Relaxed structures from a DFT study of As on Ge's site in GeO2 (P3121)

They can include metastable forms and reference structures, such as a clean host or a free molecule. Learned potentials proposed many of the starting structures, and made any amorphous part.

A periodic cell (AsGe23O48, net moment 1 μB), relaxed in DD-RSH-CAM:
72
Lattice="-4.9875 -8.6387 0 -9.9751 0 0 0 0 -11.3487" pbc="T T T"
Ge -13.561 -6.39 -11.318
O -6.49 -0.306 -10.923
O -9.214 -4.777 -10.789
O -1.714 -0.452 -10.801
O -4.209 -4.911 -10.728
O -6.142 -3.004 -10.085
O -13.571 -7.547 -10.031
O -8.698 -7.367 -10.031
O -11.21 -3.04 -10.033
Ge -10.211 -4.312 -9.47
Ge -5.218 -4.318 -9.474
As -7.667 -0.246 -9.502
Ge -2.712 -0.002 -9.473
O -11.218 -5.597 -8.945
O -6.264 -5.556 -8.908
O -3.708 -1.287 -8.929
O -9.018 -1.007 -8.583
O -11.74 -8.209 -8.215
O -6.783 -8.147 -8.111
O -9.26 -3.809 -8.131
O -4.26 -3.847 -8.126
Ge -11.159 -6.691 -7.626
Ge -6.189 -6.637 -7.57
Ge -3.653 -2.343 -7.575
Ge -8.734 -2.312 -7.475
O -9.565 -6.904 -7.033
O -4.588 -6.868 -7.016
O -2.062 -2.57 -6.975
O -7.083 -2.522 -7.044
O -12.047 -6.095 -6.286
O -4.567 -1.717 -6.263
O -7.089 -6.019 -6.243
O -9.541 -1.858 -6.035
Ge -8.694 -6.265 -5.693
Ge -3.668 -6.282 -5.696
Ge -6.166 -1.961 -5.699
Ge -1.214 -1.981 -5.599
O -4.241 -4.763 -5.152
O -9.305 -4.765 -5.132
O -6.774 -0.46 -5.139
O -1.772 -0.437 -5.115
O -6.214 -3.039 -4.359
O -13.705 -7.337 -4.34
O -8.746 -7.329 -4.343
O -11.298 -3.053 -4.259
Ge -12.709 -8.619 -3.789
Ge -7.728 -8.585 -3.784
Ge -10.222 -4.293 -3.755
Ge -5.191 -4.297 -3.799
O -3.709 -1.256 -3.251
O -11.197 -5.585 -3.202
O -6.164 -5.576 -3.208
O -8.729 -1.231 -3.193
O -11.699 -8.172 -2.472
O -9.193 -3.824 -2.455
O -4.176 -3.849 -2.486
O -6.752 -8.135 -2.445
Ge -11.093 -6.682 -1.887
Ge -6.103 -6.656 -1.873
Ge -3.538 -2.356 -1.945
Ge -8.582 -2.328 -1.88
O -9.479 -6.882 -1.354
O -1.925 -2.551 -1.395
O -6.955 -2.516 -1.372
O -4.518 -6.965 -1.296
O -11.986 -6.074 -0.552
O -4.39 -1.781 -0.574
O -6.997 -6.029 -0.546
O -9.44 -1.754 -0.496
Ge -6.015 -1.904 -0.062
Ge -8.605 -6.277 -0.003
Ge -11.076 -1.952 -0.007
